Mg4NbRh5 (P4/mmm)

The starting structure is a calculated one from the Open Quantum Materials Database.

How was it computed?
We optimised the atoms and lattice with plane-wave r2SCAN in our DFT code, keeping the symmetry. We then ran the hybrid HSE06 (our DFT code) on the result. For comparison we relaxed it with PBEsol (our DFT code) and the machine-learned potential PET-OMAD-S.

Computing times, on virtual CPUs of a shared AMD EPYC server
Method | k-points | One run
r2SCAN (our DFT code) | 10×10×2 | 59 s on 1 CPU
r2SCAN (VASP) | 10×10×2 | not given
PBEsol (our DFT code) | 10×10×2 | 38 s on 1 CPU
OFR2 (VASP) | 10×10×2 | not given
r2SCAN+D3(BJ) (our DFT code) | 10×10×2 | 36 s on 1 CPU
HSE06 (our DFT code) | 10×10×2 | 45 s on 6 CPUs
HSE12 (our DFT code) | 10×10×2 | 43 s on 6 CPUs
PET-OMAD-S | n/a | under 1 s on 1 CPU
One run is the wall time to compute the 10-atom cell from scratch, at fixed geometry with those k-points, plus any analysis of its bands, orbitals and charges, which differs between methods.

HSE06 tends to make a metal's bands too wide and its moments too large, so a GGA is often nearer to measurement. The density of states is a broadened average over interpolated bands, and can be 20% or more from the value at the Fermi level itself.

Where are the atoms?
The crystal is tetragonal (P4/mmm). Its primitive cell in extended XYZ format, in Å:
10
Lattice="3.1365 0 0 0 3.1365 0 0 0 15.384" pbc="T T T"
Mg 0 0 3.199
Mg 0 0 12.185
Mg 0 0 6.175
Mg 0 0 9.21
Nb 0 0 0
Rh 1.568 1.568 7.692
Rh 1.568 1.568 1.486
Rh 1.568 1.568 13.898
Rh 1.568 1.568 4.632
Rh 1.568 1.568 10.752

What does the calculation predict?
Property | Method and value
Formation energy (eV/atom) | r2SCAN gives −0.520, PBEsol gives −0.443, PET-OMAD-S gives −0.445
Volume per atom (Å³) | r2SCAN gives 15.13, PBEsol gives 14.95, PET-OMAD-S gives 14.93
Bulk modulus (GPa) | PBEsol gives 135, PET-OMAD-S gives 126
Density of states at E_F (states/eV per atom) | r2SCAN gives 0.45, HSE06 gives 0.32, PBEsol gives 0.52
Shear modulus (GPa) | PBEsol gives 63, PET-OMAD-S gives 47
Debye temperature from elasticity (K) | PBEsol gives 382, PET-OMAD-S gives 333

It has no band gap in r2SCAN. It has none in HSE06 or HSE12 either.

What is known of its stability?
At 0 K, PBEsol finds no imaginary vibration at the zone centre.